Relaxed structures from a DFT study of interstitial Cl in Si (Fd-3m)

They can include metastable forms and reference structures, such as a clean host or a free molecule. Learned potentials proposed many of the starting structures, and made any amorphous part.

A periodic cell (ClSi54, charge -1), relaxed in r2SCAN with forces of up to 0.12 eV/Å left:
55
Lattice="8.1665 -8.1665 0 8.1665 0 8.1665 0 -8.1665 8.1665" pbc="T T T"
Si 7.486 -6.127 2.032
Si 4.763 -3.405 2.031
Si 2.026 -0.698 2.024
Si 8.845 -10.211 3.398
Si 6.126 -7.488 3.401
Si 3.401 -4.763 3.402
Si 7.488 -8.848 4.76
Si 4.764 -6.126 4.758
Si 10.151 -6.118 4.76
Si 2.04 -3.402 4.76
Si 7.491 -3.401 4.762
Si 4.773 -0.743 4.756
Si 8.865 -12.934 6.131
Si 6.124 -10.19 6.13
Si 11.571 -10.223 6.127
Si 3.401 -7.489 6.126
Si 8.832 -7.484 6.127
Si 6.125 -4.762 6.126
Si 7.482 -11.574 7.478
Si 4.761 -8.851 7.481
Si 10.212 -8.842 7.477
Si 2.037 -6.132 7.482
Si 7.49 -6.121 7.48
Si 12.931 -6.123 7.514
Si 4.765 -3.398 7.48
Si 10.173 -3.364 7.521
Si 7.521 -0.716 7.517
Si 11.564 -12.929 8.818
Si 8.848 -10.209 8.848
Si 6.127 -7.49 8.819
Si 8.851 -15.661 8.858
Si 6.12 -12.937 8.856
Si 3.398 -10.203 8.859
Si 14.297 -10.215 8.857
Si 11.575 -7.481 8.855
Si 8.84 -4.758 8.859
Si 4.762 -6.127 10.124
Si 10.212 -11.575 10.209
Si 7.482 -8.843 10.207
Si 12.932 -8.846 10.196
Si 10.209 -6.124 10.198
Si 7.496 -3.391 10.193
Si 11.535 -15.688 11.53
Si 14.318 -12.901 11.538
Si 8.822 -12.93 11.572
Si 6.129 -10.237 11.569
Si 11.564 -10.181 11.569
Si 8.871 -7.489 11.571
Si 12.922 -11.502 12.928
Si 10.203 -8.85 12.927
Si 7.549 -6.131 12.927
Cl 12.926 -14.292 12.951
Si 14.354 -15.714 14.344
Si 11.507 -12.864 14.348
Si 8.846 -10.21 14.299

A periodic cell (ClSi54, charge +1), relaxed in r2SCAN with forces of up to 0.22 eV/Å left:
55
Lattice="8.1665 -8.1665 0 8.1665 0 8.1665 0 -8.1665 8.1665" pbc="T T T"
Si 4.588 -3.196 2.077
Si 2.056 -0.671 2.19
Si 7.079 -5.688 2.445
Si 6.093 -7.512 3.441
Si 3.367 -4.721 3.404
Si 8.821 -10.234 3.451
Si 4.782 -6.075 4.714
Si 7.459 -3.389 4.713
Si 7.5 -8.826 4.784
Si 10.214 -6.109 4.786
Si 2.027 -3.405 4.815
Si 4.791 -0.63 4.817
Si 3.516 -7.504 5.997
Si 6.142 -10.212 6.132
Si 11.58 -10.19 6.137
Si 8.859 -7.471 6.139
Si 6.138 -4.749 6.113
Si 8.868 -12.964 6.179
Si 2.24 -6.173 7.357
Si 7.559 -0.848 7.358
Si 7.484 -11.561 7.517
Si 4.798 -8.817 7.454
Si 10.222 -8.83 7.489
Si 7.494 -6.105 7.473
Si 12.949 -6.095 7.519
Si 4.78 -3.392 7.475
Si 10.203 -3.408 7.455
Si 1.168 -7.947 8.483
Cl 7.802 -14.576 8.765
Si 11.604 -12.953 8.838
Si 8.851 -10.185 8.847
Si 14.336 -10.214 8.841
Si 3.31 -10.089 8.782
Si 6.141 -7.466 8.842
Si 8.851 -4.751 8.842
Si 5.899 -12.679 8.902
Si 11.574 -7.461 8.85
Si 10.222 -11.57 10.157
Si 7.495 -8.822 10.199
Si 12.956 -8.833 10.162
Si 4.799 -6.111 10.213
Si 10.209 -6.104 10.199
Si 7.497 -3.409 10.213
Si 11.607 -10.222 11.524
Si 11.617 -15.597 11.615
Si 8.9 -12.866 11.61
Si 14.319 -12.932 11.596
Si 6.105 -10.137 11.574
Si 8.863 -7.475 11.564
Si 12.95 -11.563 12.922
Si 10.246 -8.858 12.864
Si 7.519 -6.127 12.946
Si 8.89 -10.292 14.164
Si 14.355 -15.641 14.347
Si 11.598 -12.921 14.301

A periodic cell (ClSi54, net moment 1 μB), relaxed in r2SCAN with forces of up to 0.14 eV/Å left:
55
Lattice="8.1665 -8.1665 0 8.1665 0 8.1665 0 -8.1665 8.1665" pbc="T T T"
Si 7.485 -6.133 2.041
Si 4.758 -3.405 2.041
Si 2.026 -0.7 2.017
Si 8.848 -10.208 3.392
Si 6.126 -7.489 3.408
Si 3.4 -4.762 3.408
Si 7.493 -8.852 4.76
Si 4.763 -6.125 4.764
Si 10.164 -6.115 4.769
Si 2.038 -3.395 4.761
Si 7.485 -3.401 4.77
Si 4.773 -0.718 4.767
Si 8.859 -12.93 6.12
Si 6.126 -10.199 6.119
Si 11.569 -10.214 6.12
Si 3.402 -7.487 6.125
Si 8.838 -7.486 6.122
Si 6.124 -4.763 6.124
Si 7.479 -11.577 7.485
Si 4.759 -8.86 7.48
Si 10.215 -8.84 7.486
Si 2.03 -6.129 7.482
Si 7.495 -6.123 7.48
Si 12.93 -6.125 7.532
Si 4.766 -3.392 7.478
Si 10.168 -3.362 7.522
Si 7.528 -0.72 7.52
Si 11.56 -12.924 8.804
Si 8.848 -10.21 8.838
Si 6.13 -7.497 8.805
Si 8.851 -15.656 8.856
Si 6.123 -12.934 8.864
Si 3.4 -10.207 8.855
Si 14.293 -10.212 8.851
Si 11.571 -7.485 8.866
Si 8.842 -4.763 8.853
Si 4.76 -6.128 10.109
Si 10.209 -11.574 10.21
Si 7.484 -8.846 10.208
Si 12.937 -8.849 10.209
Si 10.208 -6.119 10.21
Si 7.503 -3.383 10.185
Si 11.534 -15.679 11.503
Si 14.323 -12.906 11.5
Si 8.825 -12.925 11.563
Si 6.128 -10.226 11.562
Si 11.561 -10.191 11.561
Si 8.867 -7.496 11.562
Cl 12.932 -14.286 12.944
Si 12.919 -11.525 12.939
Si 10.208 -8.851 12.94
Si 7.535 -6.136 12.938
Si 8.845 -10.211 14.298
Si 14.356 -15.712 14.372
Si 11.504 -12.869 14.374

A periodic cell (ClSi54, charge +1), relaxed in r2SCAN with forces of up to 0.22 eV/Å left:
55
Lattice="8.1665 -8.1665 0 8.1665 0 8.1665 0 -8.1665 8.1665" pbc="T T T"
Si 7.513 -6.161 2.036
Si 4.758 -3.415 2.078
Si 2.084 -0.659 2.116
Si 8.843 -10.208 3.417
Si 6.115 -7.484 3.396
Si 3.387 -4.771 3.42
Si 10.055 -6.074 4.689
Si 7.462 -3.414 4.748
Si 7.463 -8.853 4.755
Si 4.758 -6.129 4.757
Si 2.021 -3.415 4.769
Si 4.767 -0.674 4.819
Si 8.832 -12.949 6.132
Si 6.069 -10.2 6.115
Si 11.555 -10.227 6.128
Si 3.397 -7.483 6.123
Si 8.806 -7.465 6.124
Si 6.111 -4.768 6.126
Si 7.432 -11.598 7.45
Si 10.168 -8.863 7.44
Si 4.755 -8.826 7.489
Si 2.04 -6.131 7.482
Si 7.454 -6.125 7.493
Si 4.755 -3.411 7.481
Si 7.671 -0.852 7.528
Si 10.208 -3.377 7.626
Si 13.323 -6.566 7.899
Si 11.555 -12.928 8.845
Si 8.783 -10.208 8.808
Si 14.309 -10.246 8.843
Si 8.904 -15.683 8.871
Si 6.174 -12.927 8.937
Si 3.445 -10.168 8.908
Si 6.1 -7.472 8.874
Si 11.481 -7.523 8.853
Si 8.806 -4.789 8.877
Si 10.169 -11.549 10.146
Si 12.957 -8.809 10.129
Si 7.46 -8.848 10.203
Si 4.74 -6.104 10.223
Si 10.193 -6.117 10.221
Si 7.47 -3.418 10.243
Si 11.518 -10.077 11.408
Si 8.775 -12.902 11.492
Si 11.577 -15.593 11.649
Si 14.245 -12.91 11.599
Si 6.106 -10.19 11.593
Si 8.816 -7.484 11.569
Si 12.857 -11.354 12.752
Si 10.212 -8.819 12.895
Si 7.469 -6.142 12.95
Si 11.115 -12.449 13.932
Si 8.941 -10.296 14.237
Cl 12.821 -13.764 14.254
Si 14.514 -15.884 14.354

A periodic cell (ClSi54, charge +1), relaxed in r2SCAN with forces of up to 0.21 eV/Å left:
55
Lattice="8.1665 -8.1665 0 8.1665 0 8.1665 0 -8.1665 8.1665" pbc="T T T"
Si 2.074 -0.826 1.946
Si 4.768 -3.439 2.003
Si 7.506 -6.14 2.068
Si 8.865 -10.27 3.368
Si 6.119 -7.516 3.38
Si 3.406 -4.79 3.373
Si 7.476 -8.91 4.691
Si 4.765 -6.147 4.727
Si 2.047 -3.448 4.738
Si 7.345 -3.245 4.782
Si 4.806 -0.713 4.842
Si 9.768 -5.741 5.166
Si 8.868 -12.974 6.115
Si 6.128 -10.296 6.057
Si 11.558 -10.263 6.113
Si 8.824 -7.599 6.097
Si 3.418 -7.519 6.09
Si 6.108 -4.771 6.087
Si 7.499 -11.613 7.449
Si 4.794 -8.905 7.397
Si 7.544 -6.12 7.378
Si 10.235 -8.879 7.465
Si 2.073 -6.164 7.463
Si 12.925 -6.141 7.496
Si 4.765 -3.433 7.475
Si 10.183 -3.372 7.481
Si 7.5 -0.652 7.518
Si 6.277 -7.564 8.652
Si 6.156 -12.961 8.844
Si 11.605 -12.991 8.831
Si 3.441 -10.273 8.768
Si 8.869 -10.259 8.811
Si 14.296 -10.23 8.828
Si 11.577 -7.52 8.837
Si 8.857 -4.79 8.817
Si 8.904 -15.655 8.881
Si 4.99 -6.225 9.978
Si 7.534 -8.869 10.142
Si 10.207 -11.611 10.193
Si 12.932 -8.885 10.188
Si 10.217 -6.148 10.171
Si 7.477 -3.448 10.169
Si 3.866 -7.945 11.167
Si 14.302 -13.016 11.523
Si 11.562 -10.245 11.546
Si 6.073 -10.149 11.492
Si 8.863 -7.511 11.536
Cl 10.856 -14.349 11.571
Si 8.636 -12.736 11.602
Si 12.905 -11.652 12.867
Si 10.215 -8.868 12.896
Si 7.514 -6.155 12.899
Si 14.322 -15.625 14.307
Si 8.831 -10.163 14.294
Si 11.569 -12.879 14.381

A periodic cell (ClSi128, charge +1), relaxed in r2SCAN with forces of up to 0.12 eV/Å left:
129
Lattice="10.8887 -10.8887 0 10.8887 0 10.8887 0 -10.8887 10.8887" pbc="T T T"
Si 4.718 -3.36 2.04
Si 7.3 -5.939 2.107
Si 2.098 -0.737 2.111
Si 9.77 -8.408 2.466
Si 11.542 -12.946 3.411
Si 6.07 -7.454 3.421
Si 3.376 -4.744 3.393
Si 8.761 -10.22 3.487
Si 10.21 -11.558 4.776
Si 7.433 -8.812 4.796
Si 12.919 -8.849 4.775
Si 4.72 -6.095 4.778
Si 10.174 -6.072 4.795
Si 2.027 -3.403 4.779
Si 7.454 -3.36 4.778
Si 4.763 -0.666 4.779
Si 11.558 -15.66 6.136
Si 8.844 -12.936 6.119
Si 14.282 -12.922 6.126
Si 6.124 -10.218 6.1
Si 11.566 -10.205 6.138
Si 3.378 -7.475 6.124
Si 8.831 -7.469 6.137
Si 6.108 -4.747 6.124
Si 4.812 -8.825 7.41
Si 10.185 -3.451 7.41
Si 10.202 -14.292 7.489
Si 7.489 -11.564 7.469
Si 12.928 -11.568 7.495
Si 10.199 -8.838 7.482
Si 15.653 -8.841 7.49
Si 2.022 -6.132 7.509
Si 7.467 -6.107 7.489
Si 12.923 -6.128 7.468
Si 4.754 -3.393 7.49
Si 7.492 -0.661 7.508
Si 3.531 -10.258 8.694
Si 8.844 -15.66 8.847
Si 14.283 -15.651 8.847
Si 6.138 -12.943 8.818
Si 11.561 -12.929 8.847
Si 17.012 -12.922 8.848
Si 8.842 -10.205 8.836
Si 14.29 -10.201 8.847
Si 6.12 -7.486 8.835
Si 11.566 -7.482 8.837
Si 8.847 -4.76 8.835
Si 11.566 -18.408 8.871
Si 2.234 -8.91 10.035
Si 10.271 -0.875 10.035
Si 10.182 -17.014 10.243
Si 7.485 -14.284 10.198
Si 12.926 -14.287 10.205
Si 4.792 -11.578 10.177
Si 10.202 -11.563 10.201
Si 15.648 -11.566 10.206
Si 7.484 -8.843 10.195
Si 12.923 -8.842 10.2
Si 18.375 -8.821 10.243
Si 4.756 -6.13 10.2
Si 10.203 -6.125 10.195
Si 15.643 -6.124 10.198
Si 7.49 -3.396 10.2
Si 12.938 -3.432 10.179
Si 1.153 -10.681 11.143
Cl 10.543 -20.078 11.542
Si 6.032 -15.561 11.537
Si 3.402 -12.93 11.528
Si 14.295 -18.414 11.551
Si 8.604 -18.131 11.64
Si 17.019 -15.659 11.555
Si 11.551 -15.636 11.565
Si 8.841 -12.923 11.559
Si 14.287 -12.927 11.566
Si 19.775 -12.935 11.552
Si 6.131 -10.21 11.553
Si 11.565 -10.205 11.559
Si 16.996 -10.19 11.566
Si 8.845 -7.485 11.557
Si 14.283 -7.481 11.559
Si 11.569 -4.772 11.553
Si 12.912 -17.028 12.888
Si 10.194 -14.276 12.93
Si 15.657 -14.297 12.907
Si 7.483 -11.565 12.922
Si 12.924 -11.564 12.921
Si 18.39 -11.551 12.888
Si 4.782 -8.849 12.922
Si 10.204 -8.845 12.918
Si 15.637 -8.833 12.931
Si 7.488 -6.128 12.921
Si 12.925 -6.124 12.923
Si 10.21 -3.422 12.922
Si 14.307 -21.07 14.299
Si 17.023 -18.377 14.289
Si 14.294 -15.675 14.253
Si 19.737 -15.664 14.289
Si 8.815 -15.596 14.31
Si 6.103 -12.905 14.28
Si 11.568 -12.925 14.282
Si 17.036 -12.933 14.253
Si 8.846 -10.205 14.28
Si 14.286 -10.207 14.282
Si 11.565 -7.487 14.28
Si 11.582 -18.288 14.374
Si 15.651 -17.019 15.636
Si 12.935 -14.309 15.61
Si 18.379 -14.292 15.636
Si 10.203 -11.566 15.641
Si 15.67 -11.574 15.61
Si 12.927 -8.843 15.641
Si 7.492 -8.851 15.652
Si 10.212 -6.132 15.652
Si 17.019 -21.085 17.024
Si 14.296 -18.373 17.008
Si 19.741 -18.381 17.014
Si 11.578 -15.651 16.988
Si 17.02 -15.66 16.995
Si 14.317 -12.957 16.952
Si 8.835 -12.906 17.012
Si 11.575 -10.214 16.994
Si 15.659 -14.3 18.348
Si 12.96 -11.6 18.302
Si 18.377 -17.018 18.367
Si 10.219 -8.86 18.369
Si 11.618 -13.06 19.583
Si 17.02 -18.372 19.737
Si 14.301 -15.666 19.706
Si 19.768 -21.096 19.761

A periodic cell (ClSi128, charge +1), relaxed in r2SCAN:
129
Lattice="10.8887 -10.8887 0 10.8887 0 10.8887 0 -10.8887 10.8887" pbc="T T T"
Si 10.217 -8.852 2.041
Si 7.49 -6.123 2.034
Si 4.768 -3.404 2.033
Si 2.05 -0.683 2.039
Si 11.576 -12.931 3.4
Si 8.849 -10.211 3.398
Si 6.119 -7.484 3.394
Si 3.406 -4.762 3.396
Si 7.477 -8.851 4.745
Si 10.209 -6.126 4.726
Si 10.213 -11.57 4.754
Si 12.945 -8.856 4.758
Si 4.765 -6.12 4.756
Si 2.049 -3.403 4.757
Si 7.473 -3.399 4.756
Si 4.772 -0.684 4.759
Si 11.578 -15.65 6.123
Si 8.853 -12.931 6.117
Si 14.295 -12.93 6.122
Si 6.094 -10.212 6.093
Si 11.574 -10.209 6.114
Si 3.404 -7.476 6.123
Si 8.835 -7.474 6.1
Si 6.119 -4.759 6.123
Si 7.471 -11.565 7.445
Si 10.208 -8.831 7.447
Si 10.217 -14.288 7.477
Si 12.934 -11.568 7.475
Si 15.685 -8.878 7.496
Si 4.759 -8.846 7.473
Si 12.967 -6.151 7.493
Si 2.047 -6.118 7.487
Si 7.483 -6.119 7.473
Si 4.762 -3.401 7.486
Si 10.218 -3.394 7.494
Si 7.495 -0.689 7.497
Si 6.143 -12.919 8.844
Si 11.571 -12.923 8.837
Si 3.409 -10.203 8.85
Si 8.822 -10.183 8.793
Si 14.305 -10.223 8.841
Si 6.118 -7.479 8.836
Si 11.565 -7.463 8.807
Si 8.844 -4.761 8.84
Si 11.585 -18.36 8.867
Si 8.886 -15.658 8.858
Si 14.288 -15.642 8.854
Si 17.011 -12.935 8.853
Si 10.183 -11.539 10.14
Si 12.956 -8.779 10.118
Si 10.241 -16.998 10.246
Si 7.463 -14.306 10.156
Si 12.928 -14.274 10.209
Si 4.766 -11.571 10.2
Si 15.653 -11.578 10.221
Si 18.39 -8.852 10.217
Si 2.05 -8.843 10.216
Si 7.481 -8.837 10.188
Si 4.762 -6.118 10.204
Si 10.217 -6.113 10.19
Si 15.671 -6.137 10.21
Si 7.49 -3.401 10.208
Si 12.943 -3.408 10.209
Si 10.217 -0.685 10.213
Si 11.521 -10.058 11.403
Si 8.755 -12.89 11.456
Si 8.835 -7.46 11.545
Si 11.578 -21.1 11.572
Si 8.862 -18.372 11.577
Si 14.29 -18.357 11.577
Si 6.131 -15.649 11.564
Si 11.584 -15.605 11.613
Si 17.007 -15.646 11.567
Si 3.409 -12.93 11.567
Si 14.264 -12.912 11.584
Si 19.739 -12.933 11.572
Si 6.113 -10.192 11.553
Si 17.019 -10.215 11.574
Si 14.296 -7.486 11.563
Si 11.574 -4.762 11.565
Si 12.867 -11.352 12.734
Si 10.049 -14.244 12.807
Si 7.464 -11.561 12.902
Si 18.376 -11.576 12.931
Si 15.648 -8.856 12.923
Si 4.764 -8.844 12.923
Si 10.204 -8.805 12.894
Si 7.492 -6.113 12.919
Si 12.938 -6.122 12.918
Si 10.216 -3.402 12.926
Si 12.953 -17.003 12.974
Si 15.652 -14.308 12.954
Si 11.112 -12.453 13.874
Si 8.861 -10.208 14.247
Si 14.303 -21.102 14.288
Si 17.11 -18.459 14.269
Si 11.583 -18.386 14.291
Si 19.748 -15.656 14.288
Si 8.836 -15.627 14.284
Cl 12.772 -13.758 14.308
Si 6.124 -12.926 14.28
Si 17.02 -12.946 14.293
Si 14.251 -10.208 14.273
Si 11.574 -7.478 14.279
Si 14.527 -15.884 14.358
Si 18.39 -14.3 15.649
Si 15.626 -11.596 15.621
Si 12.934 -8.83 15.643
Si 10.222 -6.124 15.646
Si 15.839 -17.182 15.719
Si 10.164 -11.504 15.724
Si 7.543 -8.888 15.652
Si 13.366 -14.744 16.09
Si 17.038 -21.116 17.007
Si 14.323 -18.422 17.028
Si 19.774 -18.392 17.013
Si 17.083 -15.68 17.042
Si 8.836 -12.951 17.02
Si 11.609 -10.19 17.03
Si 11.532 -15.729 17.073
Si 14.391 -12.936 17.126
Si 18.431 -17.04 18.396
Si 15.729 -14.325 18.425
Si 12.937 -11.583 18.391
Si 10.234 -8.848 18.397
Si 19.749 -21.103 19.743
Si 17.036 -18.386 19.741
Si 14.31 -15.662 19.75
Si 11.579 -12.936 19.749

A periodic cell (ClSi128, charge +1), relaxed in r2SCAN:
129
Lattice="10.8887 -10.8887 0 10.8887 0 10.8887 0 -10.8887 10.8887" pbc="T T T"
Si 10.212 -8.858 2.034
Si 7.478 -6.128 2.005
Si 4.754 -3.386 2.036
Si 2.039 -0.671 2.038
Si 11.57 -12.925 3.4
Si 8.853 -10.214 3.401
Si 6.134 -7.5 3.381
Si 3.403 -4.757 3.393
Si 4.781 -6.123 4.727
Si 10.211 -11.57 4.763
Si 7.493 -8.851 4.752
Si 12.926 -8.837 4.773
Si 10.222 -6.116 4.771
Si 2.045 -3.397 4.754
Si 7.467 -3.365 4.766
Si 4.737 -0.648 4.774
Si 11.578 -15.649 6.115
Si 8.858 -12.932 6.132
Si 14.28 -12.916 6.12
Si 6.131 -10.216 6.115
Si 11.566 -10.208 6.128
Si 3.428 -7.509 6.073
Si 8.852 -7.488 6.116
Si 6.154 -4.766 6.082
Si 2.072 -6.149 7.42
Si 4.837 -3.375 7.394
Si 10.229 -14.29 7.487
Si 7.494 -11.57 7.483
Si 12.924 -11.564 7.495
Si 4.775 -8.85 7.466
Si 10.212 -8.842 7.484
Si 15.647 -8.831 7.495
Si 7.501 -6.114 7.467
Si 12.926 -6.117 7.492
Si 10.205 -3.388 7.488
Si 7.474 -0.66 7.489
Si 14.448 -15.704 8.674
Si 11.608 -18.45 8.75
Si 17.015 -12.924 8.841
Si 3.42 -10.216 8.833
Si 8.857 -10.214 8.845
Si 6.154 -7.497 8.822
Si 8.85 -4.757 8.843
Si 8.893 -15.629 8.889
Si 11.593 -12.955 8.857
Si 6.143 -12.928 8.857
Si 14.286 -10.203 8.852
Si 11.568 -7.482 8.852
Si 13.156 -14.358 10.001
Si 10.243 -17.155 10.099
Si 4.768 -11.566 10.203
Si 10.194 -11.573 10.23
Si 15.643 -11.574 10.203
Si 2.052 -8.864 10.183
Si 7.502 -8.84 10.196
Si 12.924 -8.846 10.21
Si 18.373 -8.845 10.202
Si 4.809 -6.127 10.17
Si 10.209 -6.116 10.205
Si 15.647 -6.117 10.208
Si 7.491 -3.394 10.196
Si 12.929 -3.393 10.206
Si 10.208 -0.674 10.2
Si 7.497 -14.268 10.254
Si 12.039 -16.101 11.153
Si 14.301 -18.363 11.526
Si 14.29 -12.971 11.549
Si 6.047 -10.111 11.547
Si 11.574 -21.096 11.558
Si 8.866 -18.387 11.565
Si 6.112 -15.639 11.569
Si 17.024 -15.646 11.557
Cl 10.833 -14.387 11.627
Si 3.398 -12.916 11.566
Si 19.739 -12.926 11.563
Si 8.62 -12.701 11.637
Si 11.554 -10.203 11.57
Si 17.014 -10.215 11.564
Si 8.846 -7.474 11.567
Si 14.288 -7.484 11.566
Si 11.569 -4.756 11.567
Si 15.67 -14.286 12.918
Si 12.898 -11.6 12.903
Si 18.379 -11.569 12.923
Si 15.646 -8.857 12.914
Si 4.73 -8.79 12.931
Si 10.202 -8.832 12.927
Si 7.488 -6.111 12.924
Si 12.93 -6.119 12.922
Si 10.21 -3.395 12.924
Si 13 -17.06 12.994
Si 7.324 -11.384 12.996
Si 9.749 -13.856 13.376
Si 14.277 -21.072 14.285
Si 11.553 -18.385 14.294
Si 16.997 -18.332 14.295
Si 8.774 -15.698 14.345
Si 14.305 -15.608 14.304
Si 19.739 -15.643 14.29
Si 6.082 -12.898 14.303
Si 17.023 -12.929 14.29
Si 14.284 -10.241 14.261
Si 8.82 -10.135 14.322
Si 11.569 -7.478 14.285
Si 11.552 -12.82 14.421
Si 15.653 -11.574 15.639
Si 12.935 -8.86 15.614
Si 10.213 -6.114 15.645
Si 15.648 -16.982 15.673
Si 12.914 -14.281 15.67
Si 18.383 -14.284 15.654
Si 10.173 -11.478 15.717
Si 7.461 -8.786 15.677
Si 17.003 -21.072 17.02
Si 14.287 -18.36 17.021
Si 19.731 -18.331 17.03
Si 11.565 -15.643 17.029
Si 17.027 -15.633 17.033
Si 8.839 -12.91 17.03
Si 14.297 -12.923 17.018
Si 11.583 -10.178 17.023
Si 10.195 -8.857 18.335
Si 18.388 -16.975 18.414
Si 15.656 -14.281 18.385
Si 12.93 -11.563 18.369
Si 19.739 -21.088 19.731
Si 17.017 -18.359 19.743
Si 14.288 -15.643 19.74
Si 11.571 -12.921 19.735

A periodic cell (ClSi54, charge +1), relaxed in HSE06:
55
Lattice="8.1665 -8.1665 0 8.1665 0 8.1665 0 -8.1665 8.1665" pbc="T T T"
Si 4.587 -3.196 2.083
Si 2.06 -0.675 2.184
Si 7.074 -5.684 2.44
Si 8.819 -10.236 3.449
Si 6.089 -7.512 3.445
Si 3.365 -4.721 3.408
Si 4.78 -6.074 4.716
Si 7.457 -3.39 4.715
Si 7.502 -8.826 4.787
Si 10.213 -6.11 4.785
Si 2.023 -3.406 4.817
Si 4.795 -0.632 4.816
Si 3.516 -7.506 6
Si 6.145 -10.216 6.134
Si 11.58 -10.19 6.134
Si 8.859 -7.47 6.145
Si 6.135 -4.75 6.117
Si 8.862 -12.969 6.175
Si 2.24 -6.168 7.354
Si 7.554 -0.849 7.351
Si 7.488 -11.565 7.518
Si 4.8 -8.82 7.453
Si 10.222 -8.834 7.488
Si 7.493 -6.103 7.476
Si 12.953 -6.096 7.524
Si 4.779 -3.388 7.475
Si 10.208 -3.411 7.455
Si 1.163 -7.942 8.475
Cl 7.801 -14.584 8.773
Si 11.606 -12.951 8.841
Si 8.846 -10.182 8.847
Si 14.337 -10.213 8.843
Si 3.316 -10.094 8.783
Si 6.141 -7.469 8.841
Si 11.568 -7.459 8.848
Si 8.856 -4.753 8.842
Si 5.898 -12.673 8.902
Si 10.222 -11.563 10.154
Si 7.495 -8.819 10.201
Si 12.952 -8.829 10.158
Si 4.802 -6.111 10.21
Si 10.21 -6.104 10.202
Si 7.497 -3.414 10.21
Si 11.609 -10.22 11.526
Si 11.619 -15.597 11.615
Si 8.9 -12.861 11.609
Si 14.315 -12.929 11.596
Si 6.109 -10.139 11.573
Si 8.865 -7.476 11.566
Si 12.948 -11.561 12.924
Si 10.246 -8.857 12.866
Si 7.516 -6.127 12.937
Si 8.894 -10.296 14.165
Si 14.355 -15.634 14.344
Si 11.603 -12.925 14.302

A periodic cell (ClSi54, net moment 1 μB), relaxed in HSE06:
55
Lattice="8.1665 -8.1665 0 8.1665 0 8.1665 0 -8.1665 8.1665" pbc="T T T"
Si 4.593 -3.199 2.079
Si 2.059 -0.673 2.188
Si 7.09 -5.686 2.447
Si 6.085 -7.512 3.443
Si 3.36 -4.723 3.404
Si 8.818 -10.237 3.452
Si 4.776 -6.074 4.712
Si 7.463 -3.391 4.702
Si 7.498 -8.823 4.785
Si 10.224 -6.108 4.787
Si 2.023 -3.405 4.817
Si 4.791 -0.63 4.812
Si 3.512 -7.504 5.999
Si 6.139 -10.214 6.135
Si 11.583 -10.19 6.142
Si 8.864 -7.47 6.147
Si 6.141 -4.75 6.113
Si 8.862 -12.965 6.185
Si 7.55 -0.854 7.347
Si 2.241 -6.169 7.359
Si 7.489 -11.559 7.52
Si 4.797 -8.811 7.455
Si 10.223 -8.828 7.487
Si 7.498 -6.106 7.471
Si 12.943 -6.097 7.519
Si 4.784 -3.394 7.465
Si 10.195 -3.406 7.452
Si 1.169 -7.958 8.469
Cl 7.796 -14.596 8.765
Si 11.61 -12.947 8.844
Si 14.334 -10.219 8.845
Si 3.313 -10.096 8.781
Si 6.142 -7.462 8.847
Si 8.849 -4.75 8.849
Si 5.903 -12.683 8.905
Si 8.853 -10.177 8.855
Si 11.569 -7.462 8.858
Si 10.229 -11.561 10.15
Si 7.499 -8.813 10.194
Si 12.953 -8.833 10.152
Si 4.8 -6.107 10.207
Si 10.202 -6.109 10.196
Si 7.494 -3.413 10.208
Si 11.612 -10.221 11.527
Si 11.625 -15.597 11.618
Si 8.915 -12.861 11.613
Si 14.316 -12.931 11.6
Si 6.111 -10.133 11.573
Si 8.86 -7.473 11.575
Si 12.946 -11.562 12.915
Si 10.244 -8.856 12.857
Si 7.513 -6.13 12.945
Si 8.889 -10.293 14.162
Si 11.601 -12.917 14.308
Si 14.342 -15.638 14.354

A periodic cell (ClSi54, charge -1), relaxed in HSE06:
55
Lattice="8.1665 -8.1665 0 8.1665 0 8.1665 0 -8.1665 8.1665" pbc="T T T"
Si 7.486 -6.127 2.032
Si 4.763 -3.405 2.031
Si 2.026 -0.698 2.024
Si 8.845 -10.211 3.398
Si 6.126 -7.488 3.401
Si 3.401 -4.763 3.402
Si 7.488 -8.848 4.76
Si 4.764 -6.126 4.758
Si 10.151 -6.118 4.76
Si 2.04 -3.402 4.76
Si 7.491 -3.401 4.762
Si 4.773 -0.743 4.756
Si 8.865 -12.934 6.131
Si 6.124 -10.19 6.13
Si 11.571 -10.223 6.127
Si 3.401 -7.489 6.126
Si 8.832 -7.484 6.127
Si 6.125 -4.762 6.126
Si 7.482 -11.574 7.478
Si 4.761 -8.851 7.481
Si 10.212 -8.842 7.477
Si 2.037 -6.132 7.482
Si 7.49 -6.121 7.48
Si 12.931 -6.123 7.514
Si 4.765 -3.398 7.48
Si 10.173 -3.364 7.521
Si 7.521 -0.716 7.517
Si 11.564 -12.929 8.818
Si 8.848 -10.209 8.848
Si 6.127 -7.49 8.819
Si 8.851 -15.661 8.858
Si 6.12 -12.937 8.856
Si 3.398 -10.203 8.859
Si 14.297 -10.215 8.857
Si 11.575 -7.481 8.855
Si 8.84 -4.758 8.859
Si 4.762 -6.127 10.124
Si 10.212 -11.575 10.209
Si 7.482 -8.843 10.207
Si 12.932 -8.846 10.196
Si 10.209 -6.124 10.198
Si 7.496 -3.391 10.193
Si 11.535 -15.688 11.53
Si 14.318 -12.901 11.538
Si 8.822 -12.93 11.572
Si 6.129 -10.237 11.569
Si 11.564 -10.181 11.569
Si 8.871 -7.489 11.571
Si 12.922 -11.502 12.928
Si 10.203 -8.85 12.927
Si 7.549 -6.131 12.927
Cl 12.926 -14.292 12.951
Si 14.354 -15.714 14.344
Si 11.507 -12.864 14.348
Si 8.846 -10.21 14.299
